Relaxed structures from a DFT study of interstitial W in AlP (F-43m)

They can include metastable forms and reference structures, such as a clean host or a free molecule. Learned potentials proposed many of the starting structures, and made any amorphous part.

A periodic cell (Al27P27W), relaxed in DD-RSH-CAM:
55
Lattice="-8.2175 0 8.2175 0 8.2175 8.2175 -8.2175 8.2175 0" pbc="T T T"
Al -2.74 5.478 2.742
P -4.109 4.108 4.111
P -6.846 6.842 4.096
P -9.591 9.589 4.105
Al -8.218 8.207 5.447
Al -5.478 5.478 5.479
Al -10.953 10.953 5.483
Al -10.878 5.559 5.561
Al -5.563 10.866 5.567
P -6.84 4.092 6.842
P -4.093 6.841 6.847
P -12.332 9.589 6.845
P -9.542 6.88 6.896
P -6.886 9.533 6.893
P -9.586 12.332 6.851
Al -8.219 0.011 8.217
Al -8.216 5.429 8.222
Al -10.99 8.207 8.219
Al -5.44 8.206 8.223
Al -13.683 10.955 8.243
Al -8.216 10.976 8.221
Al -10.947 13.69 8.245
P -6.891 6.882 9.546
P -9.595 4.091 9.599
P -12.342 6.842 9.592
P -9.544 9.532 9.55
P -15.067 9.593 9.588
P -4.099 9.589 9.596
P -12.315 12.334 9.623
P -6.849 12.334 9.59
P -9.581 15.081 9.581
Al -5.554 5.558 10.881
Al -10.872 10.867 10.872
Al -13.695 8.238 10.96
Al -8.214 8.206 10.996
Al -16.409 10.956 10.975
Al -5.481 10.954 10.957
Al -8.244 13.693 10.951
Al -10.958 16.407 10.964
P -9.59 6.841 12.344
P -12.33 9.624 12.324
P -6.842 9.59 12.337
P -15.028 12.335 12.341
W -12.328 12.34 12.326
P -9.626 12.338 12.314
P -12.327 15.035 12.33
Al -10.961 8.238 13.693
Al -8.242 10.959 13.684
Al -16.409 13.689 13.706
Al -13.692 16.409 13.697
P -12.341 12.339 15.032
P -9.591 9.595 15.065
P -15.073 15.08 15.073
Al -10.971 10.958 16.414
Al -13.705 13.692 16.413

A periodic cell (Al27P27W, charge +4, net moment 2 μB), relaxed in DD-RSH-CAM:
55
Lattice="-8.2175 0 8.2175 0 8.2175 8.2175 -8.2175 8.2175 0" pbc="T T T"
Al -0.118 0.13 0.093
Al -2.699 2.681 0.12
Al -5.526 5.542 0.215
Al -0.097 2.703 2.646
Al -2.637 0.115 2.657
Al -5.481 2.761 2.788
Al -8.186 5.49 2.763
Al -2.779 5.473 2.788
Al -5.499 8.201 2.773
P -4.129 4.119 4.137
P -6.846 6.849 4.128
P -9.574 9.616 4.158
Al -5.492 0.188 5.489
Al -8.219 2.776 5.506
Al -2.773 2.762 5.484
Al -10.754 5.503 5.477
Al -5.49 5.482 5.492
Al -0.213 5.499 5.515
Al -8.193 8.207 5.479
Al -2.773 8.197 5.507
Al -5.5 10.751 5.471
P -6.853 4.125 6.85
P -4.129 6.845 6.855
P -9.571 6.899 6.887
P -12.314 9.609 6.89
P -6.872 9.567 6.898
P -9.628 12.301 6.898
Al -5.504 2.767 8.204
Al -8.211 5.47 8.2
Al -2.784 5.486 8.214
Al -10.955 8.239 8.245
Al -5.481 8.184 8.217
Al -8.232 10.951 8.239
P -9.619 4.174 9.591
P -12.299 6.889 9.629
P -6.904 6.877 9.579
P -15.039 9.605 9.604
P -9.594 9.602 9.6
P -4.17 9.586 9.611
P -12.323 12.3 9.586
P -6.867 12.297 9.614
P -9.59 15.025 9.591
Al -5.464 5.52 10.778
Al -8.24 8.236 10.961
Al -10.958 10.952 10.959
P -9.618 6.885 12.313
P -12.304 9.564 12.31
P -6.899 9.619 12.322
P -9.57 12.315 12.294
P -12.334 15.057 12.326
P -15.064 12.306 12.371
W -13.707 13.7 13.715
P -9.634 9.627 15.042
P -12.333 12.345 15.043
P -15.096 15.049 15.108

A periodic cell (Al27P27W, charge -2, net moment 2 μB), relaxed in DD-RSH-CAM:
55
Lattice="-8.2175 0 8.2175 0 8.2175 8.2175 -8.2175 8.2175 0" pbc="T T T"
Al -0.03 0.022 0.017
Al -0.019 2.751 2.738
Al -2.737 5.481 2.743
P -4.109 4.104 4.113
P -6.849 6.847 4.108
P -9.585 9.587 4.1
Al -5.478 5.475 5.486
Al -13.681 8.188 5.504
Al -8.233 8.207 5.479
Al -10.946 10.943 5.485
Al -5.505 10.905 5.455
Al -8.176 13.689 5.518
P -6.849 4.103 6.856
P -9.598 6.844 6.851
P -4.099 6.847 6.854
P -12.325 9.592 6.856
P -6.855 9.561 6.854
P -9.577 12.319 6.855
Al -8.216 5.484 8.227
Al -10.966 8.209 8.217
Al -5.481 8.201 8.233
Al -13.694 10.945 8.24
Al -8.205 10.952 8.219
Al -10.944 13.683 8.229
P -9.602 4.113 9.577
P -12.333 6.84 9.582
P -6.838 6.835 9.613
P -15.084 9.597 9.604
P -9.575 9.575 9.595
P -4.109 9.602 9.568
P -12.313 12.318 9.6
P -6.847 12.331 9.588
P -9.587 15.063 9.59
Al -13.699 8.212 10.945
Al -2.732 8.231 10.93
Al -8.199 8.203 10.984
Al -10.952 10.946 10.97
Al -5.483 10.944 10.956
Al -13.657 13.69 10.991
Al -8.225 13.688 10.955
P -12.27 15.185 12.249
P -9.565 6.826 12.342
P -12.321 9.564 12.323
P -6.833 9.58 12.348
P -15.101 12.26 12.263
P -9.592 12.33 12.333
Al -10.973 13.742 13.648
Al -10.938 8.205 13.693
Al -8.224 10.945 13.697
W -13.688 13.685 13.711
P -9.613 9.607 15.074
P -12.321 12.289 15.076
P -15.153 15.185 15.135
Al -10.977 10.978 16.424
Al -13.752 13.741 16.419

A periodic cell (Al27P27W, charge +6), relaxed in DD-RSH-CAM:
55
Lattice="-8.2175 0 8.2175 0 8.2175 8.2175 -8.2175 8.2175 0" pbc="T T T"
Al -0.135 0.131 0.138
Al -2.588 2.584 0.13
Al -5.46 5.479 0.261
Al -2.584 0.127 2.589
Al -0.129 2.583 2.592
Al -5.45 2.757 2.763
Al -2.759 5.442 2.764
Al -8.164 5.468 2.774
Al -5.475 8.161 2.772
P -4.106 4.104 4.111
P -6.818 6.818 4.117
P -9.566 9.568 4.17
Al -5.469 0.262 5.466
Al -8.173 2.759 5.484
Al -2.759 2.757 5.456
Al -10.675 5.476 5.476
Al -5.466 5.452 5.471
Al -0.258 5.481 5.459
Al -8.163 8.159 5.464
Al -2.767 8.162 5.481
Al -5.466 10.677 5.468
P -6.826 4.103 6.83
P -4.113 6.818 6.823
P -9.544 6.88 6.893
P -6.871 9.548 6.876
P -12.271 9.607 6.885
P -9.598 12.278 6.872
Al -5.482 2.757 8.178
Al -8.172 5.443 8.175
Al -2.766 5.471 8.168
Al -10.925 8.228 8.231
Al -5.454 8.163 8.169
Al -8.214 10.934 8.218
P -6.889 6.884 9.542
P -9.575 4.149 9.577
P -12.263 6.88 9.613
P -14.989 9.569 9.588
P -9.579 9.6 9.575
P -4.16 9.571 9.571
P -12.282 12.279 9.553
P -6.868 12.277 9.603
P -9.573 14.973 9.581
Al -5.477 5.479 10.676
Al -8.229 8.231 10.921
Al -10.938 10.934 10.937
P -9.61 6.886 12.262
P -12.277 9.547 12.281
P -6.885 9.609 12.268
P -9.553 12.275 12.283
P -15.014 12.341 12.36
P -12.345 15.01 12.353
W -13.681 13.674 13.687
P -9.583 9.572 14.99
P -12.353 12.342 15.015
P -15.019 15.009 15.021

A periodic cell (Al27P27W, charge -1, net moment 1 μB), relaxed in DD-RSH-CAM:
55
Lattice="-8.2175 0 8.2175 0 8.2175 8.2175 -8.2175 8.2175 0" pbc="T T T"
Al -5.475 2.74 2.741
Al -2.742 5.477 2.737
P -4.108 4.117 4.11
P -6.849 6.84 4.099
P -9.592 9.591 4.102
Al -8.215 8.207 5.449
Al -2.741 2.74 5.481
Al -5.475 5.476 5.484
Al -2.761 8.232 5.471
Al -10.883 5.568 5.562
Al -5.533 10.846 5.587
P -6.841 4.087 6.848
P -4.1 6.846 6.847
P -12.326 9.593 6.843
P -9.586 12.34 6.846
P -9.534 6.883 6.89
P -6.894 9.537 6.903
Al -8.218 0.013 8.217
Al -8.217 5.428 8.222
Al -10.99 8.207 8.218
Al -5.441 8.206 8.225
Al -13.673 10.947 8.248
Al -8.216 10.983 8.221
Al -2.762 10.951 8.192
Al -10.962 13.692 8.244
P -9.537 9.537 9.541
P -9.593 4.087 9.594
P -12.335 6.848 9.591
P -6.9 6.883 9.552
P -15.063 9.587 9.596
P -4.105 9.593 9.597
P -12.323 12.338 9.621
P -6.85 12.342 9.595
P -9.586 15.084 9.577
Al -5.553 5.564 10.879
Al -10.902 10.846 10.852
Al -13.678 8.232 10.966
Al -8.216 8.206 10.995
Al -16.401 10.955 10.976
Al -8.255 13.691 10.956
Al -10.97 16.41 10.964
P -9.587 6.84 12.341
P -12.33 9.625 12.325
P -6.842 9.592 12.339
P -15.015 12.325 12.349
W -12.327 12.341 12.326
P -9.638 12.329 12.306
P -12.327 15.038 12.329
Al -8.25 10.958 13.683
Al -16.398 13.687 13.701
Al -13.68 16.411 13.697
P -12.333 12.342 15.034
P -9.595 9.589 15.057
P -15.068 15.082 15.076
Al -13.691 13.694 16.415

A periodic cell (Al27P27W, charge +5, net moment 1 μB), relaxed in DD-RSH-CAM:
55
Lattice="-8.2175 0 8.2175 0 8.2175 8.2175 -8.2175 8.2175 0" pbc="T T T"
Al -0.141 0.144 0.133
Al -2.659 2.677 0.119
Al -5.504 5.515 0.257
Al -2.628 0.142 2.622
Al -0.126 2.664 2.645
Al -5.474 2.767 2.789
Al -8.193 5.487 2.788
Al -2.779 5.472 2.786
Al -5.501 8.195 2.784
P -4.13 4.127 4.133
P -6.847 6.846 4.133
P -9.591 9.599 4.176
Al -5.501 0.216 5.493
Al -8.2 2.769 5.51
Al -2.784 2.77 5.478
Al -10.725 5.505 5.486
Al -5.49 5.481 5.492
Al -0.245 5.519 5.498
Al -8.196 8.192 5.483
Al -2.781 8.198 5.506
Al -5.487 10.727 5.489
P -4.132 6.846 6.848
P -6.851 4.127 6.851
P -9.571 6.899 6.906
P -12.311 9.616 6.893
P -6.89 9.57 6.894
P -9.623 12.302 6.884
Al -5.509 2.77 8.202
Al -8.201 5.47 8.202
Al -2.784 5.491 8.196
Al -10.956 8.246 8.247
Al -5.475 8.196 8.199
Al -8.234 10.96 8.236
P -9.601 4.179 9.602
P -12.294 6.897 9.632
P -6.906 6.904 9.568
P -15.031 9.603 9.613
P -9.6 9.617 9.592
P -4.171 9.604 9.592
P -12.313 12.302 9.575
P -6.883 12.295 9.63
P -9.596 15.009 9.6
Al -5.492 5.512 10.729
Al -8.251 8.251 10.949
Al -10.96 10.956 10.959
P -9.627 6.904 12.297
P -12.303 9.569 12.305
P -6.898 9.615 12.307
P -9.572 12.295 12.311
P -15.036 12.331 12.379
P -12.329 15.01 12.355
W -13.705 13.695 13.706
P -9.618 9.613 15.033
P -12.366 12.341 15.044
P -15.067 15.01 15.095
